Monoclinic CoNi2Sn2S2 from first principles

This crystal was modelled from Ni3Sn2S2 (R-3m) by replacing 33.3% of the Ni by Co in an ordered pattern.

The geometry is from PBEsol (VASP, 450 eV cutoff) under symmetry constraints. Single-point runs followed with r2SCAN (VASP). Values from the machine-learned potential PET-OMat-S follow a separate relaxation.

Computing times, on virtual CPUs of a shared server
Method | k-points | One run
PBEsol (VASP) | 8×8×8 | 3.2 min on 6 CPUs
r2SCAN (VASP) | 8×8×8 | 7.8 min on 16 CPUs
PET-OMat-S | n/a | under 1 s on 1 CPU
One run is the wall time to compute the 7-atom cell from scratch, at fixed geometry with those k-points, plus any analysis of its bands, orbitals and charges, which differs between methods.

The formation energy's elemental references include the S8 molecule. The spins were started parallel, and another order may lie lower.

Property | PBEsol | PET-OMat-S | r2SCAN
Formation energy (eV/atom) | −0.446 | −0.369 | n/a
Spin moment per atom (μB) | 0.13 | n/a | 0.22
Volume per atom (Å³) | 15.51 | 16.32 | n/a
Bulk modulus (GPa) | n/a | 79 | n/a

It has no band gap in PBEsol, and the states at the Fermi level are mainly Co d and Ni d.

The measured lattice constant a is 5.42703 Å (Mangelis et al., 2017; on samples of about this composition whose sites are disordered), while PBEsol gives 5.376 Å for the parent's cell size. The measured lattice constant c is 13.2054 Å (Mangelis et al., 2017; on samples of about this composition whose sites are disordered), while PBEsol gives 13.035 Å for the parent's cell size.

At 0 K, PET-OMat-S finds no imaginary vibration in a supercell of 56 atoms. Its PBEsol energy of mixing from Ni3Sn2S2 and Co3Sn2S2 in the R-3m structure is +16 meV/atom.

The crystal is monoclinic, C2/m (No. 12), with a = 9.261 Å, b = 5.389 Å, c = 5.300 Å, β = 124.8°. Its sites are S 4i (0.780, 0, 0.215); Co 2b (0, 1/2, 0); Ni 4f (1/4, 1/4, 1/2); Sn 2a (0, 0, 0), 2d (0, 1/2, 1/2).